Relaxed structures: ScAlO3

One point defect at a time was put into ScAlO3: O vacancy (4-fold site); Al vacancy. The perfect cell has 30 atoms. Its lattice was held, and the atoms relaxed.

A neutral O vacancy (4-fold site) in ScAlO3 (C2/m), 30-atom cell, relaxed in PBE (VASP):
29
Lattice="1.4908 0 -6.4662 -5.5128 -4.5342 0.2346 -5.5128 4.5342 0.2346" pbc="T T T"
O -1.908 -1.464 -5.361
O -1.908 1.464 -5.361
Sc -0.184 0 -5.324
O -7.473 0 -5.059
Sc -5.726 -1.514 -5.026
Sc -5.726 1.514 -5.026
O -4.424 -3.019 -4.808
O -4.442 0 -4.83
O -4.424 3.019 -4.808
Al -2.77 0 -4.13
Al -2.829 -3.108 -3.968
Al -2.829 3.108 -3.968
O -0.979 0 -3.336
O -6.53 -1.495 -3.05
O -6.53 1.495 -3.05
O -3.017 -1.509 -2.942
O -3.017 1.509 -2.942
Al -6.741 -3.052 -1.958
Al -6.741 3.052 -1.958
Al -6.754 0 -1.876
O -5.097 -3.027 -1.203
O -5.098 0 -1.165
O -5.097 3.027 -1.203
Sc -3.827 -1.513 -0.961
O -2.034 0 -0.954
Sc -3.827 1.513 -0.961
O -7.606 -1.478 -0.673
Sc -9.337 0 -0.686
O -7.606 1.478 -0.673

A neutral Al vacancy in ScAlO3 (C2/m), 30-atom cell, spin-polarized, relaxed in PBE (VASP):
29
Lattice="1.4908 0 -6.4662 -5.5128 -4.5342 0.2346 -5.5128 4.5342 0.2346" pbc="T T T"
O -1.981 1.511 -5.368
O -1.898 -1.248 -5.347
Sc -0.125 -0.003 -5.293
O -4.415 -3.023 -5.059
Sc -5.638 -1.508 -5.058
O -7.411 -0.263 -5.112
Sc -5.973 1.511 -4.914
O -4.496 0.09 -4.816
O -4.496 2.933 -4.816
Al -2.782 0.042 -4.218
Al -2.782 2.98 -4.218
O -0.861 0.037 -3.312
O -6.374 -1.548 -3.078
O -2.983 1.511 -2.993
O -6.455 1.511 -2.891
O -2.987 -1.229 -2.799
O -8.5 -0.282 -2.565
Al -6.742 -3.023 -1.967
Al -6.731 -0.057 -1.957
Al -6.731 3.08 -1.957
O -5.136 -3.023 -1.133
O -5.146 0.001 -1.1
O -5.146 3.022 -1.1
O -2.043 0.04 -0.99
Sc -3.86 1.511 -1.016
Sc -3.844 -1.524 -0.864
O -7.556 -1.552 -0.756
Sc -9.357 0.012 -0.629
O -7.789 1.511 -0.561
